Relaxed structures: AgAlS2

In AgAlS2, every Al atom was replaced by Y or Tl. Each began in the structure of AgAlS2, and the atoms and the lattice relaxed within its symmetry.

AgYS2 (Amm2), unstable to distortion according to a learned potential, relaxed in PBEsol (VASP):
{"group": "Amm2", "cell": {"a": 8.137, "b": 10.576, "c": 8.215}, "sites": [["Ag", "4c", 0.2569, 0, 0.0044], ["Ag", "4e", 0.5, 0.1684, 0.8483], ["S", "2a", 0, 0, 0.1938], ["S", "2a", 0, 0, 0.6329], ["S", "2b", 0.5, 0, 0.1939], ["S", "2b", 0.5, 0, 0.6379], ["S", "8f", 0.22, 0.2439, 0.9108], ["Y", "4c", 0.2662, 0, 0.4184], ["Y", "4d", 0, 0.2483, 0.6601]]}

AgTlS2 (Amm2), relaxed in r2SCAN (VASP):
{"group": "Amm2", "cell": {"a": 8.417, "b": 8.376, "c": 11.733}, "sites": [["Ag", "4c", 0.2681, 0, 0.0211], ["Ag", "4e", 0.5, 0.2453, 0.2573], ["S", "2a", 0, 0, 0.1251], ["S", "2a", 0, 0, 0.6341], ["S", "2b", 0.5, 0, 0.1422], ["S", "2b", 0.5, 0, 0.637], ["S", "8f", 0.2531, 0.2366, 0.886], ["Tl", "4c", 0.2645, 0, 0.4974], ["Tl", "4d", 0, 0.2343, 0.265]]}

AgTlS2 (Amm2), relaxed in PBEsol (VASP):
{"group": "Amm2", "cell": {"a": 8.327, "b": 8.278, "c": 11.62}, "sites": [["Ag", "4c", 0.2639, 0, 0.0205], ["Ag", "4e", 0.5, 0.2422, 0.2567], ["S", "2a", 0, 0, 0.1221], ["S", "2a", 0, 0, 0.6343], ["S", "2b", 0.5, 0, 0.1385], ["S", "2b", 0.5, 0, 0.6422], ["S", "8f", 0.258, 0.2348, 0.8853], ["Tl", "4c", 0.2651, 0, 0.4995], ["Tl", "4d", 0, 0.2341, 0.2663]]}
